Relaxed structures: Fe2Ni9Cu

In Fe2Ni9Cu, every Ni atom was replaced by Co, Ru or Pd. Each began in the structure of Fe2Ni9Cu, and the atoms and the lattice relaxed within its symmetry.

Fe2Ni9Cu (P4/mmm), spin-polarized, relaxed in r2SCAN (VASP):
{"group": "P4/mmm", "cell": {"a": 3.514, "c": 10.486}, "sites": [["Cu", "1a", 0, 0, 0], ["Fe", "2g", 0, 0, 0.3307], ["Ni", "1c", 0.5, 0.5, 0], ["Ni", "2e", 0, 0.5, 0.5], ["Ni", "2h", 0.5, 0.5, 0.334], ["Ni", "4i", 0, 0.5, 0.1679]]}

Fe2Co9Cu (P4/mmm), spin-polarized, relaxed in r2SCAN (VASP):
{"group": "P4/mmm", "cell": {"a": 3.556, "c": 10.504}, "sites": [["Co", "1c", 0.5, 0.5, 0], ["Co", "2e", 0, 0.5, 0.5], ["Co", "2h", 0.5, 0.5, 0.3331], ["Co", "4i", 0, 0.5, 0.1658], ["Cu", "1a", 0, 0, 0], ["Fe", "2g", 0, 0, 0.3343]]}

Fe2Pd9Cu (P4/mmm), spin-polarized, relaxed in r2SCAN (VASP):
{"group": "P4/mmm", "cell": {"a": 3.858, "c": 11.568}, "sites": [["Cu", "1a", 0, 0, 0], ["Fe", "2g", 0, 0, 0.3293], ["Pd", "1c", 0.5, 0.5, 0], ["Pd", "2e", 0, 0.5, 0.5], ["Pd", "2h", 0.5, 0.5, 0.3343], ["Pd", "4i", 0, 0.5, 0.1682]]}

Fe2Ru9Cu (P4/mmm), held on the lattice of Fe2Ni9Cu, relaxed in PBEsol (Quantum ESPRESSO):
{"group": "P4/mmm", "cell": {"a": 3.484, "c": 10.459}, "sites": [["Cu", "1a", 0, 0, 0], ["Fe", "2g", 0, 0, 0.3315], ["Ru", "1c", 0.5, 0.5, 0], ["Ru", "2e", 0, 0.5, 0.5], ["Ru", "2h", 0.5, 0.5, 0.3347], ["Ru", "4i", 0, 0.5, 0.1701]]}

Fe2Ru9Cu (P4/mmm), held on the lattice of Fe2Ni9Cu, relaxed in r2SCAN (VASP):
{"group": "P4/mmm", "cell": {"a": 3.514, "c": 10.485}, "sites": [["Cu", "1a", 0, 0, 0], ["Fe", "2g", 0, 0, 0.3314], ["Ru", "1c", 0.5, 0.5, 0], ["Ru", "2e", 0, 0.5, 0.5], ["Ru", "2h", 0.5, 0.5, 0.3347], ["Ru", "4i", 0, 0.5, 0.17]]}
